Computed properties of HfTiInAl (I4/mmm)

This crystal was built from Ti2InAl (P4/mmm) by replacing 50% of the Ti by Hf in an ordered pattern.

Method
We optimised the atoms and lattice with plane-wave r2SCAN in our DFT code, keeping the symmetry. For comparison we relaxed it with the hybrid HSE06 (our DFT code), PBEsol (our DFT code) and the machine-learned potential PET-OMAD-S.

Computing times, on virtual CPUs of a shared AMD EPYC server
Method | k-points | One run
r2SCAN (our DFT code) | 9×9×9 | 83 s on 1 CPU
r2SCAN (GPAW) | 9×9×9 | not given
PBEsol (our DFT code) | 9×9×9 | 49 s on 1 CPU
r2SCAN+rVV10+SOC (our DFT code) | 9×9×9 | 2 min on 4 CPUs
HSE06 (our DFT code) | 7×7×7 | 74 s on 8 CPUs
HISS (our DFT code) | 7×7×7 | 1.8 min on 8 CPUs
PET-OMAD-S | n/a | under 1 s on 1 CPU
PBEsol+DMFT (w2dynamics) | 8×8×8 | not given
One run is the wall time to compute the 8-atom cell from scratch, at fixed geometry with those k-points, plus any analysis of its bands, orbitals and charges, which differs between methods. DMFT's k-points and times are for primitive cells, which can have fewer atoms, and one run covers its bands and all the iterations of its loop.

HSE06 tends to make a metal's bands too wide and its moments too large, so a GGA is often nearer to measurement. The density of states is a broadened average over interpolated bands, and can be 20% or more from the value at the Fermi level itself.

Structure
The crystal is tetragonal (I4/mmm). Its primitive cell in extended XYZ format, in Å:
8
Lattice="-2.9606 0 -2.9606 2.9606 0 -2.9606 0 -8.5503 2.9606" pbc="T T T"
Al 1.48 -4.275 -1.48
Al -1.48 -4.275 -1.48
Hf 0 -2.283 0
Hf 0 -6.267 -2.961
Ti 0 -2.333 -2.961
Ti 0 -6.218 0
In 1.48 0 -1.48
In -1.48 0 -1.48

Properties
Property | r2SCAN | HSE06 | PBEsol | PET-OMAD-S
Formation energy (eV/atom) | −0.349 | −0.335 | −0.314 | −0.306
Volume per atom (Å³) | 18.74 | 18.83 | 18.32 | 18.40
Bulk modulus (GPa) | 111 | 110 | 113 | 104
Density of states within 0.4 eV of E_F (states/eV per atom) | 0.67 | 0.50 | 0.73 | n/a
Shear modulus (GPa) | 63 | 71 | 61 | 53
Debye temperature from elasticity (K) | 347 | 368 | 339 | 318

It has no band gap in r2SCAN, and the states at the Fermi level are mainly Ti d and Hf d. It has none in HSE06 or HISS either. VdW-DF2 in the program VASP disagrees on the formation energy, giving −0.174 eV/atom. Dynamical mean-field theory (PBEsol+DMFT in w2dynamics; U = 3.7 eV and J = 0.57 eV on Ti d) describes the paramagnet at 600 K. Such results depend on U and J. The paramagnet is a Fermi liquid. It has a mass enhancement of 1.2 and no large unscreened d moment.

Stability
At 0 K, PBEsol finds no imaginary vibration at the zone centre.